Relaxed structures: TaNb3P4

One point defect at a time was put into TaNb3P4: P vacancy (site 3 of 5); P vacancy (site 4 of 5); Nb vacancy (site 3 of 4). The perfect cell has 32 atoms. Its lattice was held, and the atoms relaxed.

A neutral P vacancy (site 3 of 5) in TaNb3P4 (P1), 32-atom cell, relaxed in r2SCAN:
31
Lattice="-2.3581 5.7227 0.0014 7.0742 5.7227 -0.0042 -4.7105 0 -9.4294" pbc="T T T"
Nb 0.001 5.731 -9.416
Ta -1.175 2.859 -8.267
P -3.533 3.81 -8.263
Ta 1.185 8.585 -8.255
P -1.181 9.544 -8.251
Nb -2.347 5.728 -7.078
Nb 2.368 5.728 -7.078
P -4.713 6.672 -7.077
P 0.012 6.676 -7.072
Nb -3.538 2.856 -5.893
P -1.185 3.813 -5.888
Nb -1.195 8.576 -5.889
P 1.179 9.529 -5.893
Nb -4.699 5.706 -4.741
Nb 0.006 5.727 -4.715
P -2.381 6.663 -4.691
P 2.402 6.66 -4.681
Nb -1.164 2.858 -3.549
P 1.179 3.815 -3.519
Nb 1.188 8.57 -3.535
P 3.554 9.512 -3.501
Nb -2.338 5.713 -2.358
Nb 2.344 5.725 -2.354
P -0.001 6.663 -2.353
Ta 1.184 2.859 -1.174
P -1.207 3.767 -1.21
P 3.556 3.839 -1.199
Ta 3.523 8.594 -1.157
P -0.031 0.953 -0.035
Nb -0.004 5.726 -0.006
P 2.377 6.688 -0.025

A neutral P vacancy (site 3 of 5) in TaNb3P4 (P1), 32-atom cell, relaxed in PBEsol:
31
Lattice="-2.3466 5.6412 0.0022 7.0391 5.6409 -0.0064 -4.6842 0.0001 -9.3812" pbc="T T T"
Nb 0.004 5.654 -9.382
Ta -1.167 2.82 -8.224
P -3.512 3.753 -8.217
Ta 1.181 8.469 -8.213
P -1.174 9.408 -8.212
Nb -2.334 5.647 -7.039
Nb 2.356 5.65 -7.043
P -4.688 6.57 -7.033
P 0.011 6.575 -7.041
Nb -3.521 2.821 -5.863
P -1.178 3.752 -5.855
Nb -1.186 8.459 -5.861
P 1.174 9.396 -5.86
Nb -4.674 5.633 -4.701
Nb 0.006 5.648 -4.693
P -2.363 6.565 -4.672
P 2.384 6.561 -4.665
Nb -1.158 2.815 -3.526
P 1.175 3.76 -3.504
Nb 1.18 8.451 -3.519
P 3.538 9.372 -3.49
Nb -2.335 5.642 -2.348
Nb 2.344 5.65 -2.343
P 0.001 6.56 -2.343
Ta 1.181 2.824 -1.17
P -1.198 3.721 -1.205
P 3.542 3.776 -1.197
Ta 3.513 8.462 -1.158
P -0.027 0.935 -0.03
Nb -0.004 5.645 -0.004
P 2.359 6.581 -0.019

A neutral P vacancy (site 4 of 5) in TaNb3P4 (P1), 32-atom cell, relaxed in r2SCAN:
31
Lattice="-2.3581 5.7227 0.0014 7.0742 5.7227 -0.0042 -4.7105 0 -9.4294" pbc="T T T"
Ta -1.179 2.869 -8.257
P -3.531 3.812 -8.258
Ta 1.179 8.592 -8.255
P -1.183 9.531 -8.246
P -2.353 0.962 -7.077
Nb -2.342 5.719 -7.075
Nb 2.371 5.719 -7.068
P 0.012 6.674 -7.064
Nb -3.546 2.858 -5.923
P -1.21 3.794 -5.861
Nb -1.185 8.579 -5.891
P 1.198 9.533 -5.875
Nb 0 5.716 -4.72
Nb 4.702 5.724 -4.74
P -2.388 6.626 -4.679
P 2.379 6.694 -4.697
Nb -1.155 2.85 -3.527
P 1.183 3.794 -3.541
Nb 1.174 8.581 -3.54
Nb 2.358 5.711 -2.357
P -0.008 6.682 -2.374
P 4.724 6.665 -2.395
Nb -2.352 5.723 -2.335
Ta 1.189 2.87 -1.179
P -1.196 3.807 -1.198
P 3.583 3.801 -1.215
Ta 3.562 8.575 -1.147
P -0.005 0.969 -0.006
Nb -0.013 5.721 -0.009
Nb 4.716 5.729 -0.008
P 2.357 6.684 -0.005

A neutral P vacancy (site 4 of 5) in TaNb3P4 (P1), 32-atom cell, relaxed in PBEsol:
31
Lattice="-2.3466 5.6412 0.0022 7.0391 5.6409 -0.0064 -4.6842 0.0001 -9.3812" pbc="T T T"
Ta -1.171 2.832 -8.214
P -3.514 3.756 -8.207
Ta 1.176 8.47 -8.215
P -1.173 9.392 -8.209
P -2.341 0.945 -7.034
Nb -2.329 5.645 -7.039
Nb 2.361 5.639 -7.035
P 0.014 6.572 -7.03
Nb -3.525 2.825 -5.876
Nb -1.176 8.459 -5.864
P -1.196 3.74 -5.835
P 1.19 9.391 -5.848
Nb 0.004 5.64 -4.696
P -2.373 6.536 -4.658
P 2.369 6.589 -4.674
Nb 2.34 11.279 -4.711
Nb -1.156 2.819 -3.51
P 1.179 3.735 -3.526
Nb 1.178 8.464 -3.522
P -0.007 6.583 -2.363
P 4.701 6.562 -2.384
Nb -2.342 5.64 -2.33
Nb 2.344 5.632 -2.347
Ta 1.181 2.831 -1.172
P 3.557 3.746 -1.206
P -1.185 3.752 -1.191
Ta 3.543 8.461 -1.161
P -0.006 0.943 -0.008
Nb -0.012 5.644 -0.006
Nb 4.691 5.651 -0.009
P 2.345 6.586 -0.007

A neutral Nb vacancy (site 3 of 4) in TaNb3P4 (P1), 32-atom cell, relaxed in r2SCAN:
31
Lattice="-2.3581 5.7227 0.0014 7.0742 5.7227 -0.0042 -4.7105 0 -9.4294" pbc="T T T"
P -4.707 0.965 -9.42
Ta -1.177 2.878 -8.256
P -3.54 3.821 -8.251
P -1.176 9.554 -8.257
Ta 1.173 8.582 -8.25
P -2.35 0.967 -7.077
Nb -2.358 5.725 -7.064
Nb 2.379 5.721 -7.063
P -0.01 6.669 -7.063
Nb -3.537 2.854 -5.885
P -1.182 3.824 -5.891
Nb -1.192 8.599 -5.902
P 1.163 9.5 -5.901
Nb -4.69 5.681 -4.754
Nb 0.032 5.707 -4.697
P -2.318 6.665 -4.716
P 2.412 6.683 -4.712
Nb -1.175 2.86 -3.537
P 1.17 3.769 -3.547
P 3.549 9.512 -3.516
Nb -2.354 5.719 -2.353
P 4.673 6.649 -2.365
P -0.014 6.739 -2.353
Nb 2.31 5.677 -2.33
Ta 1.183 2.862 -1.177
P -1.18 3.815 -1.178
P 3.564 3.779 -1.198
Ta 3.548 8.596 -1.179
Nb -0.001 5.731 -0.022
Nb 4.704 5.716 -0.005
P 2.359 6.692 -0.027

A neutral Nb vacancy (site 3 of 4) in TaNb3P4 (P1), 32-atom cell, relaxed in PBEsol:
31
Lattice="-2.3466 5.6412 0.0022 7.0391 5.6409 -0.0064 -4.6842 0.0001 -9.3812" pbc="T T T"
P -4.685 0.94 -9.365
Ta -1.171 2.84 -8.224
P -3.522 3.77 -8.208
Ta 1.168 8.465 -8.201
P -1.169 9.418 -8.21
P -2.336 0.947 -7.042
Nb -2.344 5.646 -7.033
Nb 2.368 5.643 -7.018
P -0.006 6.562 -7.03
Nb -3.51 2.824 -5.863
P -1.171 3.768 -5.859
Nb -1.186 8.471 -5.877
P 1.157 9.35 -5.834
Nb -4.671 5.61 -4.72
Nb 0.038 5.627 -4.675
P -2.31 6.56 -4.691
P 2.387 6.624 -4.676
Nb -1.167 2.823 -3.52
P 1.193 3.697 -3.532
P 3.511 9.363 -3.504
P 4.657 6.551 -2.357
P -0.004 6.662 -2.357
Nb -2.345 5.64 -2.341
Nb 2.306 5.604 -2.33
Ta 1.17 2.824 -1.166
P 3.544 3.709 -1.226
P -1.172 3.763 -1.175
Ta 3.535 8.474 -1.17
Nb 4.679 5.632 -0.01
Nb -0.001 5.658 -0.024
P 2.347 6.586 -0.026
